Relaxed structures: Ta4Nb2N3

The amount of Sb in Ta4Nb2N3 was varied, by putting it in place of one Ta atom in cells of 27 and 9 atoms. In each cell the atoms and the lattice relaxed.

Ta4Nb2N3 (C2/m), relaxed in r2SCAN (VASP):
{"group": "C2/m", "cell": {"a": 5.289, "b": 9.197, "c": 4.95, "beta": 90.15}, "sites": [["N", "2a", 0, 0, 0], ["N", "4h", 0, 0.3304, 0.5], ["Nb", "4i", 0.1672, 0.5, 0.2506], ["Ta", "8j", 0.1676, 0.1668, 0.2451]]}

Sb substituting for Ta in Ta4Nb2N3 (C2/m), 8.33% Sb, relaxed in r2SCAN (VASP):
27
Lattice="5.3082 -0.0733 -4.9492 -2.6744 -4.6698 -5.0385 -2.7007 4.5692 -4.9312" pbc="T T T"
Nb -3.63 -0.144 -11.253
Ta 1.708 -3.24 -11.236
Ta -0.925 -1.644 -11.199
Nb 1.735 -0.136 -11.175
Ta 1.68 2.873 -11.24
Ta -0.966 1.442 -11.113
N -0.034 -0.095 -9.96
Ta 0.831 -1.605 -8.721
Nb -1.748 -0.097 -8.676
Ta 0.861 1.455 -8.709
N -0.004 -3.144 -7.494
N -2.715 -1.637 -7.498
N 2.617 1.498 -7.433
N -0.012 2.969 -7.424
N 2.475 -1.521 -7.346
N -2.497 1.43 -7.338
Ta -0.903 -1.575 -6.227
Nb 1.718 -0.033 -6.14
Ta -0.869 1.48 -6.101
N 5.191 -0.261 -5.149
N -0.033 -0.07 -4.878
Sb -1.748 -3.114 -3.998
Ta -1.808 3.049 -3.772
Ta 0.906 -1.605 -3.713
Nb -1.824 -0.048 -3.675
Nb 3.57 -0.048 -3.746
Ta 0.864 1.483 -3.68

Sb substituting for Ta in Ta4Nb2N3 (C2/m), 8.33% Sb, relaxed in PBEsol (VASP):
27
Lattice="5.2741 -0.0656 -4.9142 -2.6631 -4.6379 -5.0024 -2.685 4.5451 -4.9048" pbc="T T T"
Ta 1.693 -3.208 -11.155
Nb -3.611 -0.133 -11.175
Ta 1.664 2.867 -11.163
Ta -0.924 -1.621 -11.127
Nb 1.719 -0.122 -11.107
Ta -0.962 1.44 -11.055
N 2.477 4.298 -10.004
N -0.037 -0.083 -9.894
Ta 0.82 -1.587 -8.657
Nb -1.747 -0.091 -8.62
Ta 0.85 1.45 -8.648
N -0.016 -3.123 -7.441
N -2.699 -1.619 -7.444
N 2.6 1.492 -7.383
N -0.016 2.966 -7.376
N 2.469 -1.505 -7.306
N -2.497 1.427 -7.303
Ta -0.902 -1.563 -6.188
Nb 1.705 -0.022 -6.107
Ta -0.864 1.475 -6.074
N -0.034 -0.064 -4.858
Sb -1.747 -3.095 -3.952
Ta 0.897 -1.589 -3.689
Nb -1.813 -0.04 -3.656
Nb 3.54 -0.04 -3.714
Ta 0.857 1.477 -3.658
Ta -1.795 3.034 -3.742

Sb substituting for Ta in Ta4Nb2N3 (C2/m), 25% Sb, relaxed in r2SCAN (VASP):
9
Lattice="0.1072 0.2453 4.9901 5.4717 0.0048 0.1137 2.7407 4.6991 0.2822" pbc="T T T"
Sb 1.026 1.613 1.179
Nb 3.751 0.074 1.408
Ta 3.714 3.209 1.451
N 3.098 1.701 2.785
N 5.358 3.433 2.873
Nb 1.778 0.216 3.758
Ta 7.343 3.276 3.924
Ta 4.658 1.813 4.04
N 8.131 4.712 5.229

Sb substituting for Ta in Ta4Nb2N3 (C2/m), 25% Sb, relaxed in PBEsol (VASP):
9
Lattice="0.1082 0.2314 4.9635 5.4173 0.0119 0.1149 2.7198 4.672 0.27" pbc="T T T"
Sb 1.004 1.601 1.176
Nb 3.704 0.08 1.393
Ta 3.685 3.193 1.445
N 3.038 1.687 2.752
N 5.332 3.396 2.847
Nb 1.777 0.209 3.734
Ta 7.274 3.257 3.92
Ta 4.611 1.785 4.001
N 8.081 4.696 5.203
